Computed properties of Mn2Ru3Pt2Ni3 (P4/mmm)

This crystal was derived from Mn2Fe3Co2Ni3 (P4/mmm; itself made from NiFe by substitution) by replacing Co by Pt, then replacing Fe by Ru.

Method
Structure relaxed by PBEsol in our DFT code. Also run on that structure: all-electron LDA (FLEUR). Relaxed separately: the machine-learned potential PET-OMat-S.

Computing times, on virtual CPUs of a shared AMD EPYC server
Method | k-points | One run
PBEsol (our DFT code) | 13×13×2 | 71 s on 1 CPU
LDA (FLEUR) | 13×13×2 | not given
v2-sregTM (VASP) | 13×13×2 | not given
r2SCAN (our DFT code) | 13×13×2 | 90 s on 1 CPU
PET-OMat-S | n/a | under 1 s on 1 CPU
One run is the wall time to compute the 10-atom cell from scratch, at fixed geometry with those k-points, plus any analysis of its bands, orbitals and charges, which differs between methods.

The formation energy's elemental references include antiferromagnetic fcc Mn. The density of states is a broadened average over interpolated bands, and can be 20% or more from the value at the Fermi level itself. Bulk Mn2Ru3Pt2Ni3 was computed with one antiparallel order, which can lower its symmetry. At its relaxed geometry under PBEsol, the parallel order ends within 15 meV per magnetic atom, so the true order is left open.

Structure
Tetragonal, P4/mmm (No. 123), with a = 2.627 Å, c = 18.215 Å
Mn 2g (0, 0, 0.1892)
Ru 2g (0, 0, 0.4043), 1a (0, 0, 0)
Pt 2h (1/2, 1/2, 0.2940)
Ni 2h (1/2, 1/2, 0.0963), 1d (1/2, 1/2, 1/2)

Properties
Property | PBEsol | PET-OMat-S | LDA
Formation energy (eV/atom) | 0.072 | 0.037 | n/a
Spin moment per atom (μB) | 0.60 | n/a | 0.50
Volume per atom (Å³) | 12.57 | 13.28 | n/a
Bulk modulus (GPa) | 190 | 215 | n/a
Density of states at E_F (states/eV per atom) | 1.24 | n/a | 1.32
Shear modulus (GPa) | 116 | 85 | n/a
Debye temperature from elasticity (K) | 426 | 372 | n/a

It has no band gap in PBEsol, and the states at the Fermi level are mainly Ru d, Mn d and Ni d. The hybrid HSE06 in our DFT code has no result, as its electronic state failed the program's own checks.

Stability
At 0 K, PBEsol finds no imaginary vibration at the zone centre. In PBEsol it is unstable against its elements.